Relaxed structures: TiMoS2Te2

In TiMoS2Te2, one Ti atom in 4 was replaced by Ga or Sn. All runs used one cell of 24 atoms, in which the atoms and the lattice relaxed.

Ga substituting for Ti in TiMoS2Te2 (P3m1), 1 in 4, relaxed in PBE+D3(BJ) (VASP):
24
Lattice="6.7892 0.0092 -0.0984 -3.3866 5.8658 0 -0.1904 -0.1099 13.082" pbc="T T T"
S 1.607 0.928 1.4
S 4.998 0.936 1.357
S -0.096 3.855 1.401
S 3.309 3.86 1.357
Mo 1.629 2.898 2.832
Mo 5.017 2.897 2.789
Mo -0.063 5.828 2.832
Mo 3.331 5.834 2.776
Te 1.653 0.954 4.738
Te 5.056 0.952 4.692
Te -0.054 3.88 4.728
Te 3.352 3.903 4.692
Te 1.635 3.171 7.95
Te 0.177 5.696 7.95
Te 4.938 2.851 8.091
Te 0.307 0.177 8.521
Ti 4.928 0.891 10.102
Ti -0.135 3.832 10.073
Ti 3.236 3.822 10.102
Ga 1.312 0.757 10.888
S -1.821 2.859 11.509
S 1.525 2.914 11.522
S -0.101 5.729 11.522
S 2.933 5.604 11.712

Sn substituting for Ti in TiMoS2Te2 (P3m1), 1 in 4, relaxed in PBE+D3(BJ) (VASP):
{"group": "P3m1", "cell": {"a": 6.806, "c": 13.026}, "sites": [["Mo", "1c", "2/3", "1/3", 0.2225], ["Mo", "3d", 0.1666, 0.3332, 0.2222], ["S", "1a", 0, 0, 0.1111], ["S", "1c", "2/3", "1/3", 0.8857], ["S", "3d", 0.1823, 0.3645, 0.8946], ["S", "3d", 0.5003, 0.0006, 0.1117], ["Sn", "1a", 0, 0, 0.7916], ["Te", "1a", 0, 0, 0.367], ["Te", "1c", "2/3", "1/3", 0.6299], ["Te", "3d", 0.1793, 0.3586, 0.6199], ["Te", "3d", 0.5002, 0.0003, 0.3669], ["Ti", "3d", 0.5004, 0.0008, 0.7822]]}
